Relaxed structures: MgCd2ZnO4

One point defect at a time was put into MgCd2ZnO4: Mg vacancy; Zn vacancy. The perfect cell has 32 atoms. Its lattice was held, and the atoms relaxed.

MgCd2ZnO4 (P1), relaxed in r2SCAN (VASP):
32
Lattice="-5.625 -5.055 -0.0052 -4.6078 1.685 -5.882 1.0172 -6.74 -5.8768" pbc="T T T"
O -8.592 -8.429 -10.813
Mg -6.688 -8.423 -10.311
O -6.324 -6.738 -9.338
Cd -4.146 -6.739 -8.944
Cd -4.146 -3.369 -8.944
O -3.679 -8.425 -7.617
O -3.679 -5.055 -7.617
O -3.679 -1.685 -7.617
Cd -7.12 -6.737 -7.287
Cd -1.495 -5.052 -7.281
Cd -7.12 -3.367 -7.287
O -6.52 -8.422 -6.002
O -0.895 -6.737 -5.996
O -6.52 -5.052 -6.002
O -6.52 -1.682 -6.002
Zn -4.551 -8.431 -5.858
Zn -4.551 -5.061 -5.858
Zn -10.176 -3.376 -5.863
Zn -4.551 -1.691 -5.858
O -3.984 -6.744 -4.931
O -3.984 -3.374 -4.931
O -3.984 -0.004 -4.931
Mg -2.08 -6.738 -4.429
Mg -7.705 -5.053 -4.434
Mg -2.08 -3.368 -4.429
O -1.716 -5.053 -3.456
O -7.341 -3.368 -3.461
O -1.716 -1.683 -3.456
Cd -5.163 -6.739 -3.067
Cd -5.163 -3.369 -3.067
O -4.696 -5.055 -1.741
Cd -2.512 -1.682 -1.405

MgCd2ZnO4 (started in P1), relaxed in PBEsol (VASP) (doubtful: it relaxed to a cell whose proportions differ from the given one's by over 8%):
{"group": "Cm", "cell": {"a": 11.242, "b": 3.372, "c": 5.941, "beta": 99.89}, "sites": [["Cd", "2a", 0.255, 0, 0.7596], ["Cd", "2a", 0.4944, 0, 0.4816], ["Mg", "2a", 0.2471, 0.5, 0.2463], ["O", "2a", 0.0564, 0, 0.7058], ["O", "2a", 0.069, 0.5, 0.1629], ["O", "2a", 0.2954, 0, 0.4121], ["O", "2a", 0.3277, 0.5, 0.9764], ["Zn", "2a", 0.0047, 0, 0.0054]]}

A neutral Mg vacancy in MgCd2ZnO4 (P1), 32-atom cell, spin-polarized, relaxed in r2SCAN (VASP):
31
Lattice="-5.625 -5.055 -0.0052 -4.6078 1.685 -5.882 1.0172 -6.74 -5.8768" pbc="T T T"
Zn -9.189 -10.089 -11.737
O -8.576 -8.427 -10.8
Mg -6.683 -8.434 -10.285
O -6.329 -6.772 -9.33
Cd -4.184 -3.336 -8.95
Cd -4.167 -6.73 -8.94
O -3.646 -8.429 -7.623
O -3.677 -5.056 -7.616
O -3.679 -1.663 -7.61
Cd -7.15 -6.698 -7.288
Cd -1.527 -5.115 -7.282
Cd -7.135 -3.339 -7.28
O -6.302 -8.434 -6.287
O -0.908 -6.76 -5.982
O -6.523 -5.048 -5.993
O -6.514 -1.677 -5.974
Zn -4.44 -8.439 -5.851
Zn -4.57 -5.097 -5.877
Zn -4.549 -1.631 -5.859
O -4.219 -3.369 -5.005
O -3.982 -6.748 -4.941
O -4.007 0.024 -4.929
Mg -2.084 -6.777 -4.421
Mg -7.724 -5.005 -4.439
O -7.334 -3.346 -3.446
O -1.68 -1.461 -3.352
O -1.668 -5.285 -3.311
Cd -5.204 -6.75 -3.096
Cd -5.164 -3.402 -3.035
O -4.7 -5.066 -1.715
Cd -2.465 -1.716 -1.423

A neutral Mg vacancy in MgCd2ZnO4 (P1), 32-atom cell, spin-polarized, relaxed in PBEsol (VASP) (doubtful: it relaxed to a cell whose proportions differ from the given one's by over 8%):
31
Lattice="-5.6209 -5.0585 -0.001 -4.6 1.6862 -5.8533 1.0209 -6.7446 -5.8523" pbc="T T T"
Zn -9.171 -10.102 -11.677
O -8.579 -8.433 -10.749
Mg -6.672 -8.435 -10.244
O -6.312 -6.772 -9.283
Cd -4.161 -6.752 -8.882
Cd -4.155 -3.345 -8.896
O -3.619 -8.443 -7.588
O -3.661 -5.07 -7.583
O -3.668 -1.662 -7.578
Cd -7.134 -6.752 -7.239
Cd -1.51 -5.073 -7.241
Cd -7.119 -3.347 -7.24
O -6.335 -8.443 -6.212
O -0.897 -6.751 -5.98
O -6.527 -5.066 -5.997
O -6.521 -1.664 -5.977
Zn -4.482 -8.443 -5.833
Zn -4.565 -5.072 -5.84
Zn -4.547 -1.673 -5.822
O -4.22 -3.375 -4.968
O -3.986 -6.747 -4.927
O -4.022 0.011 -4.906
Mg -2.078 -6.78 -4.409
Mg -7.72 -5.009 -4.428
O -7.328 -3.351 -3.426
O -1.636 -5.298 -3.277
O -1.632 -1.443 -3.32
Cd -5.166 -6.744 -3.067
Cd -5.153 -3.391 -3.032
O -4.686 -5.058 -1.704
Cd -2.466 -1.7 -1.421

A neutral Zn vacancy in MgCd2ZnO4 (P1), 32-atom cell, spin-polarized, relaxed in r2SCAN (VASP):
31
Lattice="-5.625 -5.055 -0.0052 -4.6078 1.685 -5.882 1.0172 -6.74 -5.8768" pbc="T T T"
O -8.51 -8.109 -10.709
Mg -6.64 -8.399 -10.31
O -6.286 -6.719 -9.309
Cd -4.112 -6.681 -8.993
Cd -4.149 -3.418 -9.025
O -3.712 -8.371 -7.629
O -3.665 -5.033 -7.626
O -3.697 -1.761 -7.627
Cd -7.146 -6.737 -7.297
Cd -1.453 -5.049 -7.299
Cd -7.123 -3.372 -7.267
O -6.538 -8.406 -6.013
O -1.167 -6.742 -6.038
O -6.505 -5.067 -6.02
O -6.503 -1.694 -6.013
Zn -4.579 -8.345 -5.877
Zn -4.547 -5.057 -5.885
Zn -4.549 -1.764 -5.874
O -4.043 -6.694 -4.897
O -3.993 -3.416 -4.921
O -3.895 -0.301 -4.823
Mg -2.138 -6.739 -4.377
Mg -7.644 -5.072 -4.427
Mg -2.079 -3.385 -4.428
O -7.331 -3.361 -3.486
O -1.715 -5.056 -3.443
O -1.697 -1.718 -3.444
Cd -5.179 -6.777 -2.999
Cd -5.161 -3.339 -3.038
O -4.614 -5.053 -1.872
Cd -2.522 -1.7 -1.409

A neutral Zn vacancy in MgCd2ZnO4 (P1), 32-atom cell, spin-polarized, relaxed in PBEsol (VASP) (doubtful: it relaxed to a cell whose proportions differ from the given one's by over 8%):
31
Lattice="-5.6209 -5.0585 -0.001 -4.6 1.6862 -5.8533 1.0209 -6.7446 -5.8523" pbc="T T T"
O -8.503 -8.104 -10.641
Mg -6.63 -8.404 -10.258
O -6.26 -6.722 -9.255
Cd -4.134 -3.411 -8.976
Cd -4.098 -6.686 -8.944
O -3.701 -8.385 -7.592
O -3.658 -5.031 -7.592
O -3.687 -1.756 -7.579
Cd -7.137 -6.742 -7.267
Cd -1.45 -5.066 -7.269
Cd -7.116 -3.373 -7.242
O -6.529 -8.414 -6.005
O -1.165 -6.752 -6.028
O -6.501 -5.068 -6.007
O -6.497 -1.697 -6.001
Zn -4.549 -5.062 -5.855
Zn -4.574 -8.356 -5.844
Zn -4.548 -1.751 -5.827
O -4.054 -6.696 -4.875
O -4 -3.422 -4.9
O -3.897 -0.302 -4.781
Mg -2.133 -6.746 -4.364
Mg -7.64 -5.077 -4.399
Mg -2.074 -3.389 -4.411
O -7.311 -3.362 -3.458
O -1.695 -5.062 -3.428
O -1.675 -1.725 -3.423
Cd -5.165 -6.776 -2.97
Cd -5.151 -3.351 -3.014
O -4.598 -5.056 -1.868
Cd -2.519 -1.695 -1.408
